Relaxed structures: MnRh6In5

In MnRh6In5, a fraction x of the In atoms was replaced by Cd. Every composition used one cell of 12 atoms with 5 of these sites, and the atoms and the lattice relaxed.

MnRh6In5 (Cmmm), spin-polarized, relaxed in PBEsol (VASP):
{"group": "Cmmm", "cell": {"a": 4.467, "b": 13.409, "c": 6.327}, "sites": [["In", "2d", 0, 0, 0.5], ["In", "4i", 0, 0.3369, 0], ["In", "4j", 0, 0.333, 0.5], ["Mn", "2a", 0, 0, 0], ["Rh", "4l", 0, 0.5, 0.2477], ["Rh", "8n", 0, 0.1654, 0.2466]]}

MnRh6CdIn4 (Cmmm), spin-polarized, relaxed in PBEsol (VASP):
{"group": "Cmmm", "cell": {"a": 4.45, "b": 13.374, "c": 6.349}, "sites": [["Cd", "2d", 0, 0, 0.5], ["In", "4i", 0, 0.3363, 0], ["In", "4j", 0, 0.336, 0.5], ["Mn", "2a", 0, 0, 0], ["Rh", "4l", 0, 0.5, 0.2415], ["Rh", "8n", 0, 0.1671, 0.2458]]}

MnRh6Cd3In2 (Cmmm), spin-polarized, relaxed in PBEsol (VASP):
{"group": "Cmmm", "cell": {"a": 4.445, "b": 13.397, "c": 6.312}, "sites": [["Cd", "2d", 0, 0, 0.5], ["Cd", "4i", 0, 0.3317, 0], ["In", "4j", 0, 0.3357, 0.5], ["Mn", "2a", 0, 0, 0], ["Rh", "4l", 0, 0.5, 0.2379], ["Rh", "8n", 0, 0.1637, 0.2503]]}

MnRh6Cd4In (Amm2), spin-polarized, relaxed in PBEsol (VASP):
{"group": "Amm2", "cell": {"a": 6.319, "b": 4.437, "c": 13.364}, "sites": [["Cd", "2a", 0, 0, 0.3307], ["Cd", "2a", 0, 0, 0.6695], ["Cd", "2b", 0.5, 0, 0.3348], ["Cd", "2b", 0.5, 0, 0.9975], ["In", "2b", 0.5, 0, 0.6677], ["Mn", "2a", 0, 0, 0.0004], ["Rh", "4c", 0.2345, 0, 0.5013], ["Rh", "4c", 0.2429, 0, 0.8383], ["Rh", "4c", 0.248, 0, 0.1601]]}

MnRh6Cd5 (Cmmm), spin-polarized, relaxed in PBEsol (VASP):
{"group": "Cmmm", "cell": {"a": 4.431, "b": 13.32, "c": 6.341}, "sites": [["Cd", "2d", 0, 0, 0.5], ["Cd", "4i", 0, 0.3291, 0], ["Cd", "4j", 0, 0.3311, 0.5], ["Mn", "2a", 0, 0, 0], ["Rh", "4l", 0, 0.5, 0.2311], ["Rh", "8n", 0, 0.1573, 0.24]]}
